Relaxed structures: Ta3GeSi5

Films of Ta3GeSi5 with (001) faces were cut to different thicknesses. Each has the bulk's composition, and bare surfaces. Indices refer to the conventional cell of the ordered crystal (C2). On the hexagonal axes of the simpler crystal in which Si and Ge aren't told apart, (001) is of the type {0001}. The in-plane lattice was held at the bulk's, and all atoms relaxed.

The (001) surface of Ta3GeSi5 (C2), 6.6 Å film, relaxed in r2SCAN (VASP):
9
Lattice="4.8162 0 0 -2.402 4.1674 0 0 0 17.4445" pbc="T T F"
Si 3.58 0.68 6.436
Si -1.052 3.283 6.387
Ta 1.319 2.07 6.606
Ge 1.103 0.63 8.722
Ta 3.526 2.026 8.722
Si 1.258 3.495 8.722
Ta 2.457 0.095 10.839
Si 2.388 2.748 11.008
Si -0.083 1.603 11.058

The (001) surface of Ta3GeSi5 (C2), 13.2 Å film, relaxed in r2SCAN (VASP):
18
Lattice="4.8162 0 0 -2.402 4.1674 0 0 0 24.0357" pbc="T T F"
Si -1.147 3.085 6.208
Si 3.582 0.658 6.464
Ta 1.244 2.104 6.586
Ge 1.184 0.649 8.677
Ta -1.181 2.088 8.729
Si 1.296 3.51 8.702
Ta 2.443 0.007 10.939
Si 0.018 1.338 10.921
Si 2.438 2.852 10.908
Si 3.699 0.662 13.128
Ta 1.241 2.093 13.096
Si -1.226 3.495 13.114
Ta -1.178 2.081 15.307
Si 1.294 3.512 15.334
Ge 1.164 0.682 15.359
Ta 2.454 0.005 17.45
Si 2.375 2.752 17.572
Si -0.298 1.611 17.827
